Relaxed structures: ZrW3Si4

Shear strain was applied to ZrW3Si4 between [001] and [010]. The strain is the decrease of the right angle between them, in hundredths of a radian. Indices refer to the conventional cell of the ordered crystal (Pmm2). On the hexagonal axes of the simpler crystal in which W and Zr aren't told apart, [001] is of the type <10-10> and [010] is of the type <0001>. Only the atoms relaxed in the strained cells.

ZrW3Si4 (Pmm2), +1.5% shear strain between [001] and [010], relaxed in PBEsol (Quantum ESPRESSO):
{"group": "Pm", "cell": {"a": 5.183, "b": 3.098, "c": 7.624, "beta": 90.86}, "sites": [["Si", "1a", 0.6165, 0, 0.2462], ["Si", "1a", 0.6248, 0, 0.753], ["Si", "1b", 0.1321, 0.5, 0.7662], ["Si", "1b", 0.1474, 0.5, 0.2347], ["W", "1a", 0.9675, 0, 0.003], ["W", "1b", 0.4713, 0.5, 0.5027], ["W", "1b", 0.473, 0.5, 0.9968], ["Zr", "1a", 0.9735, 0, 0.4974]]}

ZrW3Si4 (Pmm2), +3% shear strain between [001] and [010], relaxed in PBEsol (Quantum ESPRESSO):
{"group": "Pm", "cell": {"a": 5.183, "b": 3.098, "c": 7.624, "beta": 91.72}, "sites": [["Si", "1a", 0.6108, 0, 0.2457], ["Si", "1a", 0.6311, 0, 0.7532], ["Si", "1b", 0.123, 0.5, 0.7664], ["Si", "1b", 0.1567, 0.5, 0.2352], ["W", "1a", 0.9673, 0, 0.0073], ["W", "1b", 0.4719, 0.5, 0.5064], ["W", "1b", 0.4721, 0.5, 0.9925], ["Zr", "1a", 0.9732, 0, 0.4934]]}

ZrW3Si4 (Pmm2), +4.5% shear strain between [001] and [010], relaxed in PBEsol (Quantum ESPRESSO):
{"group": "Pm", "cell": {"a": 5.184, "b": 3.098, "c": 7.625, "beta": 92.58}, "sites": [["Si", "1a", 0.6096, 0, 0.2452], ["Si", "1a", 0.6321, 0, 0.7531], ["Si", "1b", 0.1188, 0.5, 0.7667], ["Si", "1b", 0.1596, 0.5, 0.2356], ["W", "1a", 0.9674, 0, 0.0083], ["W", "1b", 0.4716, 0.5, 0.9915], ["W", "1b", 0.4731, 0.5, 0.507], ["Zr", "1a", 0.9737, 0, 0.4926]]}
